Relaxed structures: Hf5Cu3

One point defect at a time was put into Hf5Cu3: Hf-on-Cu antisite (13-fold site); Cu-on-Hf antisite (8-fold site). The perfect cell has 32 atoms. Its lattice was held, and the atoms relaxed.

A neutral Hf-on-Cu antisite (13-fold site) in Hf5Cu3 (P4/mmm), 32-atom cell, relaxed in r2SCAN:
{"group": "I4mm", "cell": {"a": 6.313, "c": 29.029}, "sites": [["Cu", "2a", 0, 0, 0.1946], ["Cu", "2a", 0, 0, 0.686], ["Cu", "2a", 0, 0, 0.8085], ["Cu", "4b", 0, 0.5, 0.1905], ["Cu", "4b", 0, 0.5, 0.307], ["Cu", "8c", 0.2436, 0.2436, 0.5008], ["Hf", "2a", 0, 0, 0.0589], ["Hf", "2a", 0, 0, 0.3053], ["Hf", "2a", 0, 0, 0.4402], ["Hf", "2a", 0, 0, 0.5614], ["Hf", "2a", 0, 0, 0.9437], ["Hf", "4b", 0, 0.5, 0.06], ["Hf", "4b", 0, 0.5, 0.4422], ["Hf", "8c", 0.2453, 0.2453, 0.7476], ["Hf", "8c", 0.246, 0.246, 0.8708], ["Hf", "8c", 0.247, 0.247, 0.1313]]}

A neutral Hf-on-Cu antisite (13-fold site) in Hf5Cu3 (P4/mmm), 32-atom cell, relaxed in PBEsol:
{"group": "I4mm", "cell": {"a": 6.262, "c": 28.773}, "sites": [["Cu", "2a", 0, 0, 0.1941], ["Cu", "2a", 0, 0, 0.6858], ["Cu", "2a", 0, 0, 0.809], ["Cu", "4b", 0, 0.5, 0.1902], ["Cu", "4b", 0, 0.5, 0.3078], ["Cu", "8c", 0.2417, 0.2417, 0.5006], ["Hf", "2a", 0, 0, 0.0584], ["Hf", "2a", 0, 0, 0.3063], ["Hf", "2a", 0, 0, 0.4399], ["Hf", "2a", 0, 0, 0.5614], ["Hf", "2a", 0, 0, 0.944], ["Hf", "4b", 0, 0.5, 0.0597], ["Hf", "4b", 0, 0.5, 0.4421], ["Hf", "8c", 0.2451, 0.2451, 0.7479], ["Hf", "8c", 0.2455, 0.2455, 0.8707], ["Hf", "8c", 0.2467, 0.2467, 0.1311]]}

A neutral Cu-on-Hf antisite (8-fold site) in Hf5Cu3 (P4/mmm), 32-atom cell, relaxed in r2SCAN:
{"group": "I4/mmm", "cell": {"a": 6.313, "c": 29.029}, "sites": [["Cu", "2a", 0, 0, 0], ["Cu", "4d", 0, 0.5, 0.25], ["Cu", "4e", 0, 0, 0.2495], ["Cu", "16m", 0.2382, 0.2382, 0.0529], ["Hf", "2b", 0, 0, 0.5], ["Hf", "4c", 0, 0.5, 0], ["Hf", "4e", 0, 0, 0.1147], ["Hf", "4e", 0, 0, 0.3854], ["Hf", "8g", 0, 0.5, 0.1157], ["Hf", "16m", 0.249, 0.249, 0.3113]]}

A neutral Cu-on-Hf antisite (8-fold site) in Hf5Cu3 (P4/mmm), 32-atom cell, relaxed in PBEsol:
{"group": "I4/mmm", "cell": {"a": 6.262, "c": 28.773}, "sites": [["Cu", "2a", 0, 0, 0], ["Cu", "4d", 0, 0.5, 0.25], ["Cu", "4e", 0, 0, 0.2489], ["Cu", "16m", 0.2361, 0.2361, 0.0535], ["Hf", "2b", 0, 0, 0.5], ["Hf", "4c", 0, 0.5, 0], ["Hf", "4e", 0, 0, 0.1156], ["Hf", "4e", 0, 0, 0.3857], ["Hf", "8g", 0, 0.5, 0.1159], ["Hf", "16m", 0.2485, 0.2485, 0.311]]}
